Relaxed structures: HfZrNi4B4

Shear strain was applied to HfZrNi4B4 between [001] and [010]. The strain is the decrease of the right angle between them, in hundredths of a radian. Indices refer to the conventional cell of the ordered crystal (Cmmm). On the tetragonal axes of the simpler crystal in which Zr and Hf aren't told apart, [001] is of the type <110> and [010] is of the type <001>. Only the atoms relaxed in the strained cells.

HfZrNi4B4 (Cmmm), relaxed in GAM (VASP):
{"group": "Cmmm", "cell": {"a": 4.764, "b": 8.775, "c": 4.765}, "sites": [["B", "4i", 0, 0.3978, 0], ["B", "4j", 0, 0.1018, 0.5], ["Hf", "2c", 0, 0.5, 0.5], ["Ni", "8m", 0.25, 0.25, 0.2504], ["Zr", "2a", 0, 0, 0]]}

HfZrNi4B4 (Cmmm), +1.2% shear strain between [001] and [010], relaxed in r2SCAN (our DFT code):
{"group": "C2/m", "cell": {"a": 8.722, "b": 4.834, "c": 4.835, "beta": 90.69}, "sites": [["B", "4i", 0.1014, 0, 0.5004], ["B", "4i", 0.102, 0.5, 0.0002], ["Hf", "2d", 0, 0.5, 0.5], ["Ni", "8j", 0.25, 0.2501, 0.7494], ["Zr", "2a", 0, 0, 0]]}

HfZrNi4B4 (Cmmm), +1.2% shear strain between [001] and [010], relaxed in PBEsol (our DFT code):
{"group": "C2/m", "cell": {"a": 8.69, "b": 4.812, "c": 4.813, "beta": 90.69}, "sites": [["B", "4i", 0.1017, 0, 0.5002], ["B", "4i", 0.1022, 0.5, 0.0001], ["Hf", "2d", 0, 0.5, 0.5], ["Ni", "8j", 0.25, 0.2501, 0.7495], ["Zr", "2a", 0, 0, 0]]}

HfZrNi4B4 (Cmmm), +1.2% shear strain between [001] and [010], relaxed in GAM (VASP):
{"group": "C2/m", "cell": {"a": 8.774, "b": 4.764, "c": 4.766, "beta": 90.69}, "sites": [["B", "4i", 0.1018, 0, 0.4998], ["B", "4i", 0.1022, 0.5, 0.9997], ["Hf", "2d", 0, 0.5, 0.5], ["Ni", "8j", 0.25, 0.2502, 0.7496], ["Zr", "2a", 0, 0, 0]]}

HfZrNi4B4 (Cmmm), +2.4% shear strain between [001] and [010], relaxed in r2SCAN (our DFT code):
{"group": "C2/m", "cell": {"a": 8.722, "b": 4.834, "c": 4.835, "beta": 91.38}, "sites": [["B", "4i", 0.1013, 0, 0.5007], ["B", "4i", 0.1019, 0.5, 0.0005], ["Hf", "2d", 0, 0.5, 0.5], ["Ni", "8j", 0.2499, 0.2502, 0.7494], ["Zr", "2a", 0, 0, 0]]}

HfZrNi4B4 (Cmmm), +2.4% shear strain between [001] and [010], relaxed in PBEsol (our DFT code):
{"group": "C2/m", "cell": {"a": 8.69, "b": 4.812, "c": 4.813, "beta": 91.38}, "sites": [["B", "4i", 0.1016, 0, 0.5005], ["B", "4i", 0.1022, 0.5, 0.0003], ["Hf", "2d", 0, 0.5, 0.5], ["Ni", "8j", 0.2499, 0.2502, 0.7495], ["Zr", "2a", 0, 0, 0]]}

HfZrNi4B4 (Cmmm), +2.4% shear strain between [001] and [010], relaxed in GAM (VASP):
{"group": "C2/m", "cell": {"a": 8.775, "b": 4.764, "c": 4.766, "beta": 91.38}, "sites": [["B", "4i", 0.1018, 0, 0.4996], ["B", "4i", 0.1022, 0.5, 0.9994], ["Hf", "2d", 0, 0.5, 0.5], ["Ni", "8j", 0.2499, 0.2504, 0.7496], ["Zr", "2a", 0, 0, 0]]}

HfZrNi4B4 (Cmmm), +3.6% shear strain between [001] and [010], relaxed in r2SCAN (our DFT code):
{"group": "C2/m", "cell": {"a": 8.723, "b": 4.834, "c": 4.835, "beta": 92.06}, "sites": [["B", "4i", 0.1013, 0, 0.5011], ["B", "4i", 0.1019, 0.5, 0.0007], ["Hf", "2d", 0, 0.5, 0.5], ["Ni", "8j", 0.2499, 0.2502, 0.7494], ["Zr", "2a", 0, 0, 0]]}

HfZrNi4B4 (Cmmm), +3.6% shear strain between [001] and [010], relaxed in PBEsol (our DFT code):
{"group": "C2/m", "cell": {"a": 8.691, "b": 4.812, "c": 4.814, "beta": 92.06}, "sites": [["B", "4i", 0.1016, 0, 0.5008], ["B", "4i", 0.1021, 0.5, 0.0004], ["Hf", "2d", 0, 0.5, 0.5], ["Ni", "8j", 0.2499, 0.2503, 0.7495], ["Zr", "2a", 0, 0, 0]]}

HfZrNi4B4 (Cmmm), +3.6% shear strain between [001] and [010], relaxed in GAM (VASP):
{"group": "C2/m", "cell": {"a": 8.776, "b": 4.764, "c": 4.766, "beta": 92.06}, "sites": [["B", "4i", 0.1017, 0, 0.4994], ["B", "4i", 0.1021, 0.5, 0.9991], ["Hf", "2d", 0, 0.5, 0.5], ["Ni", "8j", 0.2499, 0.2505, 0.7496], ["Zr", "2a", 0, 0, 0]]}

HfZrNi4B4 (Cmmm), +3.6% shear strain between [001] and [010], relaxed in HSE06 (our DFT code):
{"group": "C2/m", "cell": {"a": 8.709, "b": 4.826, "c": 4.83, "beta": 92.06}, "sites": [["B", "4i", 0.1006, 0, 0.5014], ["B", "4i", 0.1011, 0.5, 0.001], ["Hf", "2d", 0, 0.5, 0.5], ["Ni", "8j", 0.2499, 0.2501, 0.7497], ["Zr", "2a", 0, 0, 0]]}
